Relaxed structures: AuIn2Sn2Sb

In AuIn2Sn2Sb, every Sn atom was replaced by Cu, Pd or Ag. Each began in the structure of AuIn2Sn2Sb, and the atoms and the lattice relaxed within its symmetry.

AuIn2Sn2Sb (R-3m), relaxed in PBEsol (our DFT code):
{"group": "R-3m", "cell": {"a": 5.377, "c": 17.961}, "sites": [["Au", "3a", 0, 0, 0], ["In", "6c", 0, 0, 0.3295], ["Sb", "3b", 0, 0, 0.5], ["Sn", "6c", 0, 0, 0.1498]]}

AuIn2Sn2Sb (R-3m), relaxed in LDA (VASP):
{"group": "R-3m", "cell": {"a": 5.339, "c": 17.761}, "sites": [["Au", "3a", 0, 0, 0], ["In", "6c", 0, 0, 0.3295], ["Sb", "3b", 0, 0, 0.5], ["Sn", "6c", 0, 0, 0.1505]]}

AuIn2Sn2Sb (R-3m), relaxed in optPBE-vdW (VASP):
{"group": "R-3m", "cell": {"a": 5.531, "c": 18.647}, "sites": [["Au", "3a", 0, 0, 0], ["In", "6c", 0, 0, 0.3307], ["Sb", "3b", 0, 0, 0.5], ["Sn", "6c", 0, 0, 0.1476]]}

AuIn2Cu2Sb (R-3m), relaxed in optPBE-vdW (VASP):
{"group": "R-3m", "cell": {"a": 4.343, "c": 23.449}, "sites": [["Au", "3a", 0, 0, 0], ["Cu", "6c", 0, 0, 0.1168], ["In", "6c", 0, 0, 0.2725], ["Sb", "3b", 0, 0, 0.5]]}

AuIn2Cu2Sb (R-3m), relaxed in r2SCAN (our DFT code):
{"group": "R-3m", "cell": {"a": 4.24, "c": 23.214}, "sites": [["Au", "3a", 0, 0, 0], ["Cu", "6c", 0, 0, 0.1159], ["In", "6c", 0, 0, 0.273], ["Sb", "3b", 0, 0, 0.5]]}

AuIn2Pd2Sb (R-3m), relaxed in LDA (VASP):
{"group": "R-3m", "cell": {"a": 4.347, "c": 21.436}, "sites": [["Au", "3a", 0, 0, 0], ["In", "6c", 0, 0, 0.274], ["Pd", "6c", 0, 0, 0.128], ["Sb", "3b", 0, 0, 0.5]]}

AuIn2Pd2Sb (R-3m), relaxed in optPBE-vdW (VASP):
{"group": "R-3m", "cell": {"a": 4.405, "c": 23.118}, "sites": [["Au", "3a", 0, 0, 0], ["In", "6c", 0, 0, 0.2727], ["Pd", "6c", 0, 0, 0.1229], ["Sb", "3b", 0, 0, 0.5]]}

AuIn2Pd2Sb (R-3m), relaxed in r2SCAN (our DFT code):
{"group": "R-3m", "cell": {"a": 4.342, "c": 22.634}, "sites": [["Au", "3a", 0, 0, 0], ["In", "6c", 0, 0, 0.2734], ["Pd", "6c", 0, 0, 0.1236], ["Sb", "3b", 0, 0, 0.5]]}

AuIn2Ag2Sb (R-3m), unstable to distortion according to a learned potential, relaxed in optPBE-vdW (VASP):
{"group": "R-3m", "cell": {"a": 4.572, "c": 24.931}, "sites": [["Ag", "6c", 0, 0, 0.1179], ["Au", "3a", 0, 0, 0], ["In", "6c", 0, 0, 0.3788], ["Sb", "3b", 0, 0, 0.5]]}

AuIn2Ag2Sb (R-3m), unstable to distortion according to a learned potential, relaxed in r2SCAN (our DFT code):
{"group": "R-3m", "cell": {"a": 4.51, "c": 24.218}, "sites": [["Ag", "6c", 0, 0, 0.1183], ["Au", "3a", 0, 0, 0], ["In", "6c", 0, 0, 0.3779], ["Sb", "3b", 0, 0, 0.5]]}
